Relaxed structures: Si2CGe

Films of Si2CGe with (11-20) faces were cut to different thicknesses. Each has the bulk's composition, and bare surfaces. Indices refer to the conventional cell of the ordered crystal (R3m). The in-plane lattice was held at the bulk's, and all atoms relaxed.

The (11-20) surface of Si2CGe (R3m), 3.5 Å film, relaxed in PBE (GPAW):
8
Lattice="6.3067 0.0092 0 -1.9053 5.68 0 0 0 14.7291" pbc="T T F"
Ge -0.771 2.704 5.885
C 1.449 5.582 7.017
Si 4.999 0.709 7.206
Si 1.073 3.8 7.17
Si 4.046 3.549 7.523
Si 2.026 0.96 7.559
C 2.402 2.742 7.712
Ge -1.724 5.544 8.844

The (11-20) surface of Si2CGe (R3m), 5.2 Å film, relaxed in PBE (GPAW):
12
Lattice="6.3067 0.0092 0 -1.9053 5.68 0 0 0 16.4582" pbc="T T F"
Ge -0.996 3.105 5.845
Si 4.944 0.815 6.628
C 1.478 5.593 6.796
Si 1.117 3.759 7.022
Si 2.416 0.696 8.229
C 2.293 2.675 8.229
Si 4.179 3.038 8.229
Ge -1.724 5.435 8.229
Si 1.117 3.759 9.437
C 1.478 5.593 9.662
Si 4.944 0.815 9.83
Ge -0.996 3.105 10.613

The (11-20) surface of Si2CGe (R3m), 6.9 Å film, relaxed in PBE (GPAW):
16
Lattice="6.3067 0.0092 0 -1.9053 5.68 0 0 0 18.1873" pbc="T T F"
Ge -0.992 3.059 5.685
Si 4.907 0.872 6.711
C 1.443 5.594 6.941
Si 1.117 3.776 7.028
Si 4.159 3.202 7.943
C 2.278 2.774 8.185
Si 2.377 0.755 8.295
Ge -1.79 5.559 8.265
Ge -0.837 2.719 9.922
Si 1.425 3.595 9.892
C 1.325 5.614 10.002
Si 5.112 0.362 10.245
Si 2.07 0.936 11.16
C 2.396 2.754 11.246
Si 3.955 3.712 11.476
Ge -0.039 0.219 12.503
